Trigonal HfMnCrO6 from first principles

HfMnCrO6 was built from TiMn2O6 (P-31m) by replacing 50% of the Mn by Cr in an ordered pattern, then replacing Ti by Hf.

How was it computed?
Structure relaxed by r2SCAN in the program VASP. Relaxed separately: PBEsol (VASP) and the machine-learned potential MACE-MPA-0.

Computing times, on virtual CPUs of a shared Intel Xeon server
Method | k-points | One run
r2SCAN (VASP) | 7×7×7 | not given
r2SCAN (GPAW) | 7×7×7 | 9.1 min on 8 CPUs
PBEsol (VASP) | 7×7×7 | not given
SCAN (VASP) | 7×7×7 | not given
SCAN+rVV10 (VASP) | 7×7×7 | not given
HSE06 (VASP) | 4×4×4 | not given
MACE-MPA-0 | n/a | under 1 s on 1 CPU
PBEsol+DMFT (w2dynamics) | 10×10×10 | not given
One run is the wall time to compute the 9-atom cell from scratch, at fixed geometry with those k-points, plus any analysis of its bands, orbitals and charges, which differs between methods. DMFT's k-points and times are for primitive cells, which can have fewer atoms, and one run covers its bands and all the iterations of its loop.

r2SCAN often misses the gap of magnetic compounds like this one. The formation energy's elemental references include antiferromagnetic fcc Mn. The density of states is a broadened average over interpolated bands, and can be 20% or more from the value at the Fermi level itself. Bulk HfMnCrO6 was computed with parallel spins. At its relaxed geometry under PBEsol, one antiparallel start ends within 15 meV per magnetic atom, so the true order is left open.

Where are the atoms?
The crystal is trigonal (P312). Its primitive cell in extended XYZ format, in Å:
9
Lattice="0 4.2202 2.4366 0 -4.2202 2.4366 4.5066 0 0" pbc="T T T"
O 1.039 1.462 0.86
O 3.468 2.744 1.6
O 1.039 2.744 3.273
O 3.468 1.462 4.013
O 1.039 0.014 3.177
O 3.468 0.014 1.696
Hf 2.253 0 0
Cr 0 -1.407 2.437
Mn 0 1.407 2.437

What is known of its stability?
At 0 K, MACE-MPA-0 finds no imaginary vibration in a supercell of 72 atoms.

What does the calculation predict?
Property | r2SCAN | PBEsol | MACE-MPA-0
Formation energy (eV/atom) | −2.648 | −2.421 | n/a
Spin moment per atom (μB) | 0.56 | 0.56 | n/a
Volume per atom (Å³) | 10.30 | 10.18 | 10.77
Bulk modulus (GPa) | n/a | n/a | 195
Density of states at E_F (states/eV per atom) | 0.39 | 0.48 | n/a

It has no band gap in r2SCAN, and the states at the Fermi level are mainly Cr d and O p. In GPAW, r2SCAN gives a density of states at E_F of 0.24 states/eV per atom. Dynamical mean-field theory (PBEsol+DMFT in w2dynamics; U = 5.7 eV and J = 0.7 eV on Cr d; U = 6.8 eV and J = 0.76 eV on Mn d; a static U of 8 eV on O p) describes the paramagnet at 600 K. Such results depend on U and J, and some true Mott insulators stay metals. The paramagnet is a bad metal with frozen moments, and no quasiparticles at the Fermi level. It has unscreened d moments of up to 2.9 μB.